Pb3Sn2SeTe4 (R3m)

The starting structure is that of PbTe (Fm-3m), with 1/5 of the Te replaced by Se and 2/5 of the Pb replaced by Sn in one ordered arrangement.

Method
We optimised the atoms and lattice with plane-wave PBEsol in our DFT code, keeping the symmetry. We then ran the hybrid HSE06 (our DFT code) on the result.

Computing times, on virtual CPUs of a shared AMD EPYC server
Method | k-points | One run
PBEsol (our DFT code) | 8×8×8 | 3.9 min on 1 CPU
r2SCAN (VASP) | 8×8×8 | not given
TASK (VASP) | 8×8×8 | not given
r2SCAN0 (our DFT code) | 4×4×4 | 2.1 min on 6 CPUs
HSE06 (our DFT code) | 8×8×8 | 2.2 min on 16 CPUs
One run is the wall time to compute the 10-atom cell from scratch, at fixed geometry with those k-points, plus any analysis of its bands, orbitals and charges, which differs between methods.

Spin-orbit coupling is left out of the properties listed below, though the crystal holds Pb and Te. For the thermal conductivity, force constants were fitted to randomly displaced supercells, with k-meshes of their own, for the phonons' Boltzmann equation with three-phonon, four-phonon and isotope scattering. The crystal is perfect, ordered and at its 0 K volume, and conduction and scattering by electrons are left out. With PBEsol, half of about 90 measured crystals came within a fifth and nine in ten within a factor of 1.7, not counting the softest and most anharmonic, for which no value is given. Heat that tunnels between modes is added, by Wigner's formula. A random alloy can conduct several times less than an ordered one, and tens of times less if its masses differ widely.

Structure
The crystal is trigonal (R3m). Its primitive cell in fractional coordinates:
a, b, c = 4.463, 4.463, 18.408 Å; α, β, γ = 96.96°, 90°, 120°
Se 0.8008 0.6016 0.4025
Sn 0.8994 0.7987 0.6981
Sn 0.2988 0.5976 0.8964
Te 0.9985 0.997 0.9955
Te 0.4018 0.8036 0.2054
Te 0.2 0.4 0.6
Te 0.5993 0.1985 0.7978
Pb 0.7002 0.4004 0.1006
Pb 0.1034 0.2068 0.3103
Pb 0.4978 0.9957 0.4935

Properties
Property | PBEsol | HSE06
Band gap (eV) | 0.17 | 0.49
Formation energy (eV/atom) | −0.371 | n/a
Volume per atom (Å³) | 31.44 | n/a
Mean lattice thermal conductivity at 300 K (W/(m K)) | 1.43 | n/a

The PBEsol gap is so narrow that the bands may be crossed or inverted. r2SCAN0 typically makes a semiconductor's gap 0.7 eV too wide. The hybrid r2SCAN0 in our DFT code disagrees on the band gap, giving 1.15 eV. TASK in the program VASP disagrees on the band gap, giving 0.83 eV.

Stability
The polar vibrations of monochalcogenides of Ge, Sn or Pb are sensitive to the pseudopotential, the basis and, with a narrow gap or none, the k-mesh. Under one functional, two programs can differ on them by tens of cm⁻¹, and even on whether the cell is stable, so a difference between methods needn't come from the functional. At 0 K, PBEsol finds no imaginary vibration at the zone centre.